Relaxed structures: Ag2CuPSe4

In Ag2CuPSe4, a fraction x of the P atoms was replaced by As. Every composition used one cell of 16 atoms with 2 of these sites, and the atoms and the lattice relaxed.

Ag2CuPSe4 (C2), relaxed in r2SCAN (VASP):
{"group": "C2", "cell": {"a": 8.392, "b": 10.579, "c": 5.934, "beta": 134.97}, "sites": [["Ag", "2a", 0, 0.0004, 0], ["Ag", "2b", 0, 0.2499, 0.5], ["Cu", "2a", 0, 0.4997, 0], ["P", "2b", 0, 0.7501, 0.5], ["Se", "4c", 0.2019, 0.6275, 0.4668], ["Se", "4c", 0.2348, 0.8725, 0.9371]]}

Ag2CuPSe4 (C2), relaxed in PBEsol (VASP):
{"group": "C2", "cell": {"a": 8.256, "b": 10.628, "c": 5.84, "beta": 134.97}, "sites": [["Ag", "2a", 0, 0.0001, 0], ["Ag", "2b", 0, 0.2502, 0.5], ["Cu", "2a", 0, 0.4998, 0], ["P", "2b", 0, 0.7499, 0.5], ["Se", "4c", 0.208, 0.6265, 0.9467], ["Se", "4c", 0.2384, 0.8735, 0.5303]]}

Ag4Cu2AsPSe8 (C2), relaxed in PBEsol (VASP):
{"group": "C2", "cell": {"a": 8.291, "b": 10.777, "c": 8.303, "beta": 90.02}, "sites": [["Ag", "2a", 0, 0.0015, 0], ["Ag", "2b", 0, 0.4974, 0.5], ["Ag", "4c", 0.2452, 0.7499, 0.7522], ["As", "2b", 0, 0.9994, 0.5], ["Cu", "4c", 0.2479, 0.2504, 0.7555], ["P", "2a", 0, 0.5011, 0], ["Se", "4c", 0.0132, 0.1294, 0.7352], ["Se", "4c", 0.0176, 0.6231, 0.2233], ["Se", "4c", 0.224, 0.3791, 0.9864], ["Se", "4c", 0.234, 0.8683, 0.4831]]}

Ag2CuAsSe4 (C2), relaxed in r2SCAN (VASP):
{"group": "C2", "cell": {"a": 8.444, "b": 10.909, "c": 5.971, "beta": 134.95}, "sites": [["Ag", "2a", 0, 0.0005, 0], ["Ag", "2b", 0, 0.2498, 0.5], ["As", "2b", 0, 0.7501, 0.5], ["Cu", "2a", 0, 0.4996, 0], ["Se", "4c", 0.213, 0.6223, 0.466], ["Se", "4c", 0.2466, 0.8777, 0.9602]]}
